Relaxed structures: Fe3CoPt3Ni5

Biaxial strain was applied to Fe3CoPt3Ni5 in the (001) plane. Positive strain is tensile. Indices refer to the conventional cell of the ordered crystal (Pmm2). On the tetragonal axes of the simpler crystal in which Ni and Pt aren't told apart, (001) is of the type {001}. The atoms and the rest of the lattice relaxed, so that the only stress is the imposed one.

Fe3CoPt3Ni5 (Pmm2), +1% biaxial strain in the (001) plane, spin-polarized, relaxed in PBEsol (VASP):
{"group": "Pmm2", "cell": {"a": 3.647, "b": 3.649, "c": 10.829}, "sites": [["Co", "1d", 0.5, 0.5, 0.3335], ["Fe", "1a", 0, 0, 0.0002], ["Fe", "1a", 0, 0, 0.3334], ["Fe", "1a", 0, 0, 0.6665], ["Ni", "1b", 0, 0.5, 0.5003], ["Ni", "1c", 0.5, 0, 0.1663], ["Ni", "1c", 0.5, 0, 0.8333], ["Ni", "1d", 0.5, 0.5, 0.668], ["Ni", "1d", 0.5, 0.5, 0.9984], ["Pt", "1b", 0, 0.5, 0.1664], ["Pt", "1b", 0, 0.5, 0.8331], ["Pt", "1c", 0.5, 0, 0.5005]]}

Fe3CoPt3Ni5 (Pmm2), +2% biaxial strain in the (001) plane, spin-polarized, relaxed in PBEsol (VASP):
{"group": "Pmm2", "cell": {"a": 3.683, "b": 3.686, "c": 10.707}, "sites": [["Co", "1d", 0.5, 0.5, 0.3335], ["Fe", "1a", 0, 0, 0.0001], ["Fe", "1a", 0, 0, 0.3334], ["Fe", "1a", 0, 0, 0.6666], ["Ni", "1b", 0, 0.5, 0.5006], ["Ni", "1c", 0.5, 0, 0.1661], ["Ni", "1c", 0.5, 0, 0.8333], ["Ni", "1d", 0.5, 0.5, 0.6681], ["Ni", "1d", 0.5, 0.5, 0.9983], ["Pt", "1b", 0, 0.5, 0.1664], ["Pt", "1b", 0, 0.5, 0.8331], ["Pt", "1c", 0.5, 0, 0.5005]]}

Fe3CoPt3Ni5 (Pmm2), +3% biaxial strain in the (001) plane, spin-polarized, relaxed in PBEsol (VASP):
{"group": "Pmm2", "cell": {"a": 3.719, "b": 3.722, "c": 10.584}, "sites": [["Co", "1d", 0.5, 0.5, 0.3335], ["Fe", "1a", 0, 0, 0], ["Fe", "1a", 0, 0, 0.3334], ["Fe", "1a", 0, 0, 0.6666], ["Ni", "1b", 0, 0.5, 0.5007], ["Ni", "1c", 0.5, 0, 0.1659], ["Ni", "1c", 0.5, 0, 0.8334], ["Ni", "1d", 0.5, 0.5, 0.6681], ["Ni", "1d", 0.5, 0.5, 0.9983], ["Pt", "1b", 0, 0.5, 0.1665], ["Pt", "1b", 0, 0.5, 0.8331], ["Pt", "1c", 0.5, 0, 0.5005]]}

Fe3CoPt3Ni5 (Pmm2), +3% biaxial strain in the (001) plane, other dimensions held, spin-polarized, relaxed in PBEsol (VASP):
{"group": "Pmm2", "cell": {"a": 3.719, "b": 3.722, "c": 10.948}, "sites": [["Co", "1d", 0.5, 0.5, 0.3335], ["Fe", "1a", 0, 0, 0.0002], ["Fe", "1a", 0, 0, 0.3334], ["Fe", "1a", 0, 0, 0.6665], ["Ni", "1b", 0, 0.5, 0.5006], ["Ni", "1c", 0.5, 0, 0.1661], ["Ni", "1c", 0.5, 0, 0.8333], ["Ni", "1d", 0.5, 0.5, 0.6682], ["Ni", "1d", 0.5, 0.5, 0.9982], ["Pt", "1b", 0, 0.5, 0.1663], ["Pt", "1b", 0, 0.5, 0.8331], ["Pt", "1c", 0.5, 0, 0.5005]]}
